Relaxed structures: Hf4SSe3Te4

One point defect at a time was put into Hf4SSe3Te4: Se vacancy (site 2 of 3); Hf vacancy (site 2 of 4). The perfect cell has 24 atoms. Its lattice was held, and the atoms relaxed.

Hf4SSe3Te4 (Pm), relaxed in rVV10:
{"group": "Pm", "cell": {"a": 6.714, "b": 3.891, "c": 13.105, "beta": 90.3}, "sites": [["Hf", "1a", 0.4857, 0, 0.9905], ["Hf", "1a", 0.5011, 0, 0.5116], ["Hf", "1b", 0.0017, 0.5, 0.5157], ["Hf", "1b", 0.0119, 0.5, 0.9945], ["S", "1b", 0.3339, 0.5, 0.8892], ["Se", "1a", 0.1635, 0, 0.1142], ["Se", "1a", 0.1714, 0, 0.6296], ["Se", "1b", 0.6657, 0.5, 0.6268], ["Te", "1a", 0.8299, 0, 0.8556], ["Te", "1a", 0.8363, 0, 0.3719], ["Te", "1b", 0.3302, 0.5, 0.3695], ["Te", "1b", 0.6686, 0.5, 0.1307]]}

A neutral Se vacancy (site 2 of 3) in Hf4SSe3Te4 (Pm), 24-atom cell, relaxed in rVV10:
23
Lattice="-6.7143 3.8911 0.0177 6.7143 3.8911 -0.0177 0.0343 -3.8911 -13.1051" pbc="T T T"
Hf -0.088 -1.946 -13.05
Hf -3.264 0 -12.992
Hf 3.446 0 -12.99
Hf -0.088 1.946 -13.05
S -2.254 -1.944 -11.662
S -2.254 1.944 -11.662
Te -5.576 0 -11.222
Te 1.105 0 -11.211
Se -4.402 1.926 -8.194
Se 2.312 1.965 -8.211
Se -1.068 3.891 -8.238
Hf 0.056 -1.969 -6.708
Hf -3.301 0 -6.657
Hf 3.405 0 -6.704
Hf 0.056 1.969 -6.708
Te 1.145 0 -4.889
Te 4.552 1.952 -4.853
Te 1.161 3.891 -4.87
Te -2.163 1.939 -4.835
Te 2.194 1.947 -1.735
Te 2.194 5.836 -1.735
Se -1.128 3.891 -1.522
Se 5.571 3.891 -1.525

A neutral Hf vacancy (site 2 of 4) in Hf4SSe3Te4 (Pm), 24-atom cell, relaxed in rVV10 (doubtful: the cell, or its vacuum, may be too small for this result):
23
Lattice="-6.7143 3.8911 0.0177 6.7143 3.8911 -0.0177 0.0343 -3.8911 -13.1051" pbc="T T T"
Hf 0.042 -1.946 -12.996
Hf 0.072 1.946 -12.969
Hf -3.117 0 -12.899
Hf 3.597 0 -12.916
S -2.103 -1.946 -11.586
S -2.094 1.946 -11.594
Te 1.273 -0.022 -11.162
Te -5.441 0.022 -11.144
Se -1.285 -0.036 -8.358
Se -1.285 3.928 -8.358
Se 2.198 1.946 -8.326
Se -4.87 1.946 -7.733
Hf -0.197 1.946 -7.159
Hf -3.366 0.023 -6.852
Hf 3.349 -0.023 -6.87
Te 1.076 0.482 -4.869
Te -2.226 1.946 -4.913
Te 4.35 1.946 -4.932
Te 1.076 3.409 -4.869
Te 2.33 5.837 -1.682
Te 2.361 1.946 -1.625
Se 5.723 3.888 -1.458
Se -0.992 3.894 -1.441
